Computed properties of Ba2AuIn4Ge3 (P-4m2)

The starting structure is a calculated one from the Alexandria database (agm004511675).

Method
Structure relaxed by r2SCAN in our DFT code. Relaxed separately: PBEsol (our DFT code), the machine-learned potential PET-MAD-S 1.6 and the hybrid HSE06 (our DFT code).

Computing times, on virtual CPUs of a shared AMD EPYC server
Method | k-points | One run
r2SCAN (our DFT code) | 7×7×3 | 72 s on 1 CPU
r2SCAN (VASP) | 7×7×3 | not given
PBEsol (our DFT code) | 7×7×3 | 53 s on 1 CPU
r2SCAN+SOC (our DFT code) | 7×7×3 | 94 s on 2 CPUs
HSE06 (our DFT code) | 7×7×3 | 55 s on 8 CPUs
PET-MAD-S 1.6 | n/a | under 1 s on 1 CPU
One run is the wall time to compute the 10-atom cell from scratch, at fixed geometry with those k-points, plus any analysis of its bands, orbitals and charges, which differs between methods.

HSE06 tends to make a metal's bands too wide and its moments too large, so a GGA is often nearer to measurement. The density of states is a broadened average over interpolated bands, and can be 20% or more from the value at the Fermi level itself.

Structure
data_Ba2AuIn4Ge3
_symmetry_space_group_name_H-M 'P-4m2'
_symmetry_Int_Tables_number 115
_cell_length_a 4.972
_cell_length_b 4.972
_cell_length_c 10.901
_cell_angle_alpha 90
_cell_angle_beta 90
_cell_angle_gamma 90
loop_
_atom_site_label
_atom_site_fract_x
_atom_site_fract_y
_atom_site_fract_z
Ge1 0.5 0.5 0
Ge2 0 0.5 0.3717
In1 0.5 0.5 0.5
In2 0 0 0.5
In3 0 0.5 0.1198
Ba1 0.5 0 0.2383
Au1 0 0 0

Properties
Property | r2SCAN | PBEsol | PET-MAD-S 1.6 | HSE06
Formation energy (eV/atom) | −0.448 | −0.400 | −0.456 | −0.393
Density of states within 0.4 eV of E_F (states/eV per atom) | 0.36 | 0.39 | n/a | 0.31

Stability
At 0 K, PBEsol finds it unstable, with imaginary vibration at the zone centre (down to 30i cm⁻¹).